Relaxed structures: ThGeSe

In ThGeSe, one Ge atom in 10 was replaced by Ga, In or Bi. All runs used one cell of 30 atoms, in which the atoms and the lattice relaxed.

ThGeSe (I4/mmm), relaxed in r2SCAN+rVV10:
{"group": "I4/mmm", "cell": {"a": 4.048, "c": 17.552}, "sites": [["Ge", "4c", 0, 0.5, 0], ["Se", "4e", 0, 0, 0.3116], ["Th", "4e", 0, 0, 0.1327]]}

Ga substituting for Ge in ThGeSe (I4/mmm), 1 in 10, relaxed in r2SCAN:
{"group": "C2/m", "cell": {"a": 12.825, "b": 17.67, "c": 9.076, "beta": 134.91}, "sites": [["Ga", "2a", 0, 0, 0], ["Ge", "2b", 0, 0.5, 0], ["Ge", "4i", 0.0986, 0, 0.3971], ["Ge", "4i", 0.0989, 0.5, 0.4013], ["Ge", "4i", 0.1997, 0, 0.7971], ["Ge", "4i", 0.2022, 0.5, 0.8005], ["Se", "4h", 0, 0.3114, 0.5], ["Se", "8j", 0.1001, 0.1887, 0.8998], ["Se", "8j", 0.1995, 0.3121, 0.299], ["Th", "4h", 0, 0.1324, 0.5], ["Th", "8j", 0.1003, 0.3679, 0.8999], ["Th", "8j", 0.2002, 0.1335, 0.3004]]}

Ga substituting for Ge in ThGeSe (I4/mmm), 1 in 10, relaxed in PBEsol:
{"group": "C2/m", "cell": {"a": 12.684, "b": 17.357, "c": 8.976, "beta": 134.88}, "sites": [["Ga", "2d", 0, 0.5, 0.5], ["Ge", "2c", 0, 0, 0.5], ["Ge", "4i", 0.0988, 0, 0.9009], ["Ge", "4i", 0.0996, 0.5, 0.8982], ["Ge", "4i", 0.2, 0.5, 0.2981], ["Ge", "4i", 0.2015, 0, 0.3003], ["Se", "4g", 0, 0.1883, 0], ["Se", "8j", 0.1, 0.3123, 0.4001], ["Se", "8j", 0.1996, 0.1875, 0.799], ["Th", "4g", 0, 0.3661, 0], ["Th", "8j", 0.1003, 0.134, 0.3999], ["Th", "8j", 0.2008, 0.3649, 0.8013]]}

In substituting for Ge in ThGeSe (I4/mmm), 1 in 10, relaxed in r2SCAN:
{"group": "C2/m", "cell": {"a": 12.825, "b": 17.702, "c": 9.086, "beta": 134.6}, "sites": [["Ge", "2c", 0, 0, 0.5], ["Ge", "4i", 0.1009, 0, 0.9027], ["Ge", "4i", 0.107, 0.5, 0.9102], ["Ge", "4i", 0.1947, 0, 0.2874], ["Ge", "4i", 0.1994, 0.5, 0.2973], ["In", "2d", 0, 0.5, 0.5], ["Se", "4g", 0, 0.1895, 0], ["Se", "8j", 0.0998, 0.3113, 0.3995], ["Se", "8j", 0.1985, 0.1872, 0.7968], ["Th", "4g", 0, 0.3681, 0], ["Th", "8j", 0.1013, 0.1316, 0.4003], ["Th", "8j", 0.2037, 0.3632, 0.8061]]}

In substituting for Ge in ThGeSe (I4/mmm), 1 in 10, relaxed in PBEsol:
{"group": "C2/m", "cell": {"a": 12.68, "b": 17.39, "c": 8.983, "beta": 134.52}, "sites": [["Ge", "2c", 0, 0, 0.5], ["Ge", "4i", 0.1002, 0, 0.901], ["Ge", "4i", 0.1075, 0.5, 0.911], ["Ge", "4i", 0.1934, 0, 0.2873], ["Ge", "4i", 0.1997, 0.5, 0.2999], ["In", "2d", 0, 0.5, 0.5], ["Se", "4g", 0, 0.1893, 0], ["Se", "8j", 0.0995, 0.3124, 0.4001], ["Se", "8j", 0.1986, 0.1866, 0.7966], ["Th", "4g", 0, 0.3667, 0], ["Th", "8j", 0.1012, 0.1337, 0.4001], ["Th", "8j", 0.2045, 0.362, 0.8071]]}

Bi substituting for Ge in ThGeSe (I4/mmm), 1 in 10, relaxed in r2SCAN:
{"group": "C2/m", "cell": {"a": 12.88, "b": 17.625, "c": 9.123, "beta": 134.57}, "sites": [["Bi", "2d", 0, 0.5, 0.5], ["Ge", "2c", 0, 0, 0.5], ["Ge", "4i", 0.1012, 0, 0.8999], ["Ge", "4i", 0.1129, 0.5, 0.9228], ["Ge", "4i", 0.1847, 0, 0.2777], ["Ge", "4i", 0.2, 0.5, 0.3009], ["Se", "4g", 0, 0.1896, 0], ["Se", "8j", 0.0994, 0.3124, 0.4005], ["Se", "8j", 0.1987, 0.1875, 0.7974], ["Th", "4g", 0, 0.3683, 0], ["Th", "8j", 0.1014, 0.1321, 0.4011], ["Th", "8j", 0.2062, 0.3634, 0.81]]}

Bi substituting for Ge in ThGeSe (I4/mmm), 1 in 10, relaxed in PBEsol:
{"group": "C2/m", "cell": {"a": 12.713, "b": 17.407, "c": 9.002, "beta": 134.55}, "sites": [["Bi", "2d", 0, 0.5, 0.5], ["Ge", "2c", 0, 0, 0.5], ["Ge", "4i", 0.1015, 0, 0.8991], ["Ge", "4i", 0.1123, 0.5, 0.9225], ["Ge", "4i", 0.1843, 0, 0.2778], ["Ge", "4i", 0.1996, 0.5, 0.3032], ["Se", "4g", 0, 0.1891, 0], ["Se", "8j", 0.0993, 0.3127, 0.4005], ["Se", "8j", 0.1988, 0.1868, 0.797], ["Th", "4g", 0, 0.3664, 0], ["Th", "8j", 0.101, 0.134, 0.4006], ["Th", "8j", 0.2058, 0.3618, 0.8093]]}

Bi substituting for Ge in ThGeSe (I4/mmm), 1 in 10, relaxed in r2SCAN+rVV10:
{"group": "C2/m", "cell": {"a": 12.827, "b": 17.554, "c": 9.085, "beta": 134.56}, "sites": [["Bi", "2d", 0, 0.5, 0.5], ["Ge", "2c", 0, 0, 0.5], ["Ge", "4i", 0.1012, 0, 0.8997], ["Ge", "4i", 0.1128, 0.5, 0.9228], ["Ge", "4i", 0.1846, 0, 0.2777], ["Ge", "4i", 0.1999, 0.5, 0.3014], ["Se", "4g", 0, 0.1897, 0], ["Se", "8j", 0.0993, 0.3122, 0.4005], ["Se", "8j", 0.1987, 0.1876, 0.7973], ["Th", "4g", 0, 0.368, 0], ["Th", "8j", 0.1013, 0.1325, 0.401], ["Th", "8j", 0.2061, 0.3632, 0.8098]]}
